Relaxed structures: HfWO5

A uniaxial stress strained HfWO5 along [100]. Positive strain is tensile. Indices refer to the conventional cell of the ordered crystal (Pmn21). The atoms and the rest of the lattice relaxed, so that the only stress is the imposed one.

HfWO5 (Pmn21), -1.2% uniaxial strain along [100], relaxed in PBE (VASP):
{"group": "Pmn2_1", "cell": {"a": 3.814, "b": 3.949, "c": 13.432}, "sites": [["Hf", "2a", 0, 0.9943, 0.8546], ["O", "2a", 0, 0.016, 0.6704], ["O", "2a", 0, 0.4795, 0.1494], ["O", "2a", 0, 0.4948, 0.8709], ["O", "2a", 0, 0.9857, 0.0129], ["O", "2a", 0, 0.9972, 0.2963], ["W", "2a", 0, 0.93, 0.1455]]}

HfWO5 (Pmn21), -2.4% uniaxial strain along [100], relaxed in PBE (VASP):
{"group": "Pmn2_1", "cell": {"a": 3.768, "b": 3.951, "c": 13.525}, "sites": [["Hf", "2a", 0, 0.9939, 0.8557], ["O", "2a", 0, 0.0109, 0.6703], ["O", "2a", 0, 0.4805, 0.1487], ["O", "2a", 0, 0.4945, 0.8723], ["O", "2a", 0, 0.9858, 0.0129], ["O", "2a", 0, 0.9968, 0.2954], ["W", "2a", 0, 0.9304, 0.1447]]}

HfWO5 (Pmn21), -3.6% uniaxial strain along [100], relaxed in PBE (VASP):
{"group": "Pmn2_1", "cell": {"a": 3.722, "b": 3.952, "c": 13.625}, "sites": [["Hf", "2a", 0, 0.994, 0.8568], ["O", "2a", 0, 0.0043, 0.6702], ["O", "2a", 0, 0.4821, 0.148], ["O", "2a", 0, 0.4947, 0.8739], ["O", "2a", 0, 0.9863, 0.0129], ["O", "2a", 0, 0.996, 0.2945], ["W", "2a", 0, 0.9314, 0.1437]]}

HfWO5 (Pmn21), -3.6% uniaxial strain along [100], other dimensions held, relaxed in PBE (VASP):
{"group": "Pmn2_1", "cell": {"a": 3.722, "b": 3.947, "c": 13.347}, "sites": [["Hf", "2a", 0, 0.9921, 0.8561], ["O", "2a", 0, 0.0118, 0.6709], ["O", "2a", 0, 0.4734, 0.1484], ["O", "2a", 0, 0.4931, 0.8721], ["O", "2a", 0, 0.983, 0.012], ["O", "2a", 0, 0.9953, 0.2957], ["W", "2a", 0, 0.9222, 0.1448]]}
